Relaxed structures: HfWO5

Biaxial strain was applied to HfWO5 in the (001) plane. Positive strain is tensile. Indices refer to the conventional cell of the ordered crystal (Pm). The atoms and the rest of the lattice relaxed, so that the only stress is the imposed one.

HfWO5 (Pm), -2% biaxial strain in the (001) plane, relaxed in PBEsol (VASP):
{"group": "Pm", "cell": {"a": 3.798, "b": 3.719, "c": 6.6, "beta": 97.81}, "sites": [["Hf", "1a", 0.6969, 0, 0.7873], ["O", "1a", 0.2413, 0, 0.9116], ["O", "1a", 0.3809, 0, 0.4935], ["O", "1a", 0.7942, 0, 0.163], ["O", "1b", 0.3238, 0.5, 0.2073], ["O", "1b", 0.7784, 0.5, 0.7166], ["W", "1a", 0.2845, 0, 0.2208]]}

HfWO5 (Pm), -1% biaxial strain in the (001) plane, relaxed in PBEsol (VASP):
{"group": "Pm", "cell": {"a": 3.836, "b": 3.757, "c": 6.576, "beta": 98.37}, "sites": [["Hf", "1a", 0.6959, 0, 0.7885], ["O", "1a", 0.2416, 0, 0.9094], ["O", "1a", 0.3935, 0, 0.4913], ["O", "1a", 0.7956, 0, 0.1627], ["O", "1b", 0.3152, 0.5, 0.2057], ["O", "1b", 0.774, 0.5, 0.725], ["W", "1a", 0.2842, 0, 0.2173]]}

HfWO5 (Pm), +1% biaxial strain in the (001) plane, relaxed in PBEsol (VASP):
{"group": "Pm", "cell": {"a": 3.914, "b": 3.833, "c": 6.545, "beta": 99.64}, "sites": [["Hf", "1a", 0.6926, 0, 0.7905], ["O", "1a", 0.2409, 0, 0.9051], ["O", "1a", 0.4144, 0, 0.4872], ["O", "1a", 0.8008, 0, 0.1617], ["O", "1b", 0.3074, 0.5, 0.2024], ["O", "1b", 0.7613, 0.5, 0.7421], ["W", "1a", 0.2825, 0, 0.211]]}

HfWO5 (Pm), +2% biaxial strain in the (001) plane, relaxed in PBEsol (VASP):
{"group": "Pm", "cell": {"a": 3.952, "b": 3.871, "c": 6.535, "beta": 100.34}, "sites": [["Hf", "1a", 0.6901, 0, 0.7911], ["O", "1a", 0.24, 0, 0.903], ["O", "1a", 0.4231, 0, 0.4852], ["O", "1a", 0.8048, 0, 0.1613], ["O", "1b", 0.3065, 0.5, 0.2007], ["O", "1b", 0.7535, 0.5, 0.7506], ["W", "1a", 0.2821, 0, 0.2081]]}

HfWO5 (Pm), +2% biaxial strain in the (001) plane, other dimensions held, relaxed in PBEsol (VASP):
{"group": "Pm", "cell": {"a": 3.953, "b": 3.871, "c": 6.561, "beta": 99.16}, "sites": [["Hf", "1a", 0.6936, 0, 0.7895], ["O", "1a", 0.2441, 0, 0.9052], ["O", "1a", 0.4198, 0, 0.4848], ["O", "1a", 0.8026, 0, 0.1613], ["O", "1b", 0.3018, 0.5, 0.202], ["O", "1b", 0.7589, 0.5, 0.7475], ["W", "1a", 0.2792, 0, 0.2097]]}
